Relaxed structures: Cd2SnO4

In Cd2SnO4, one Cd atom in 8 was replaced by Al or In. All runs used one cell of 28 atoms, in which the atoms and the lattice relaxed.

Al substituting for Cd in Cd2SnO4 (Pbam), 1 in 8, relaxed in PBEsol (VASP):
28
Lattice="0 0 6.4084 5.5055 -0.0201 3.2042 -0.0359 9.9407 0" pbc="T T T"
O 1.378 0.355 1.602
Al 0.315 3.232 1.602
O 1.207 5.096 1.602
Cd 2.45 8.216 1.602
O 1.83 3.024 3.021
Sn 0.044 0.071 3.181
Sn 2.713 4.887 3.196
O 3.457 6.798 3.203
O 0.712 8.056 3.229
O 4.924 2.078 3.443
O 1.299 0.513 4.806
Cd 3.078 1.802 4.806
Cd 0.306 3.175 4.806
O 4.058 4.282 4.806
O 1.43 5.247 4.806
Cd 5.179 6.724 4.806
Cd 2.416 8.187 4.806
O 4.166 9.595 4.806
O 4.924 2.078 6.17
Sn 0.044 0.071 6.432
Sn 2.713 4.887 6.416
O 3.457 6.798 6.409
O 0.712 8.056 6.384
O 1.83 3.024 6.592
Cd 3.114 1.788 8.01
O 3.999 4.497 8.01
Cd 5.176 6.678 8.01
O 4.174 9.753 8.01

In substituting for Cd in Cd2SnO4 (Pbam), 1 in 8, relaxed in PBEsol (VASP):
28
Lattice="0 0 6.4366 5.5833 0.0008 3.2183 0.0015 9.9974 0" pbc="T T T"
Sn 0.01 0.004 0.009
O 1.327 0.41 1.609
In 0.347 3.228 1.609
O 1.401 5.3 1.609
Cd 2.479 8.26 1.609
Sn 0.01 0.004 3.209
O 1.985 3.067 3.155
Sn 2.794 4.994 3.215
O 3.546 6.912 3.216
O 0.759 8.075 3.22
O 4.878 1.982 3.298
O 1.304 0.406 4.827
Cd 3.087 1.745 4.827
Cd 0.328 3.248 4.827
O 4.128 4.517 4.827
O 1.488 5.359 4.827
Cd 5.255 6.787 4.827
Cd 2.461 8.234 4.827
O 4.263 9.618 4.827
O 4.878 1.982 6.356
Sn 2.794 4.994 6.44
O 3.546 6.912 6.439
O 0.759 8.075 6.435
O 1.985 3.067 6.5
Cd 3.17 1.762 8.046
O 4.099 4.599 8.046
Cd 5.264 6.752 8.046
O 4.259 9.685 8.046
